Cu2HgSiSeSTe2 (Cm)

This crystal was built from Cu2HgGeS2Te2 (Fmm2) by replacing Ge by Si, then replacing 50% of the S by Se in an ordered pattern.

How was it computed?
We optimised the atoms and lattice with plane-wave HSE06 in VASP, keeping the symmetry. For comparison we relaxed it with r2SCAN (VASP) and the machine-learned potential PET-MAD-S 1.6.

Computing times, on virtual CPUs of a shared Intel Xeon server
Method | k-points | One run
HSE06 (VASP) | 3×3×3 | 5.4 min on 16 CPUs
r2SCAN (VASP) | 8×8×8 | 6.1 min on 16 CPUs
MS0 (VASP) | 8×8×8 | 12 min on 8 CPUs
r2SCAN50 (VASP) | 4×4×4 | 10 min on 16 CPUs
PET-MAD-S 1.6 | n/a | under 1 s on 1 CPU
One run is the wall time to compute the 8-atom cell from scratch, at fixed geometry with those k-points, plus any analysis of its bands, orbitals and charges, which differs between methods. Semilocal runs correct the energies, forces and stresses of HSE06 (VASP) for a coarse k-mesh, and a single run's time leaves them out.

Spin-orbit coupling is left out of the properties listed below, though the crystal holds Hg and Te. The formation energy's elemental references include the S8 molecule. The HSE06 k-mesh is coarse, which can put its gap about 0.05 eV off.

What does the calculation predict?
Property | Method and value
Band gap (eV) | HSE06 gives 1.10, r2SCAN gives 0.32
Formation energy (eV/atom) | HSE06 gives −0.326, r2SCAN gives −0.262, PET-MAD-S 1.6 gives −0.264
Volume per atom (Å³) | HSE06 gives 24.79, r2SCAN gives 24.49, PET-MAD-S 1.6 gives 24.51
Bulk modulus (GPa) | PET-MAD-S 1.6 gives 50

In HSE06 the valence edge is mainly Te p and Cu d. r2SCAN50 typically makes a semiconductor's gap 2.2 eV too wide. The hybrid r2SCAN50 in the program VASP disagrees on the band gap, giving 3.31 eV. PBEsol in the program VASP disagrees on the band gap, giving 0.00 eV.

What is known of its stability?
At 0 K, PET-MAD-S 1.6 finds no imaginary vibration in a supercell of 64 atoms.

Where are the atoms?
The crystal is monoclinic (Cm). Its primitive cell in fractional coordinates:
a, b, c = 6.978, 6.98, 5.972 Å; α, β, γ = 64.65°, 64.86°, 50.66°
Se 0.626 0.1983 0.374
S 0.1789 0.6128 0.8211
Cu 0.5032 0.5076 0.9638
Cu 0.0362 0.9746 0.4968
Si 0.2827 0.2993 0.7173
Te 0.3718 0.9066 0.0715
Te 0.9285 0.3499 0.6282
Hg 0.7211 0.7991 0.2789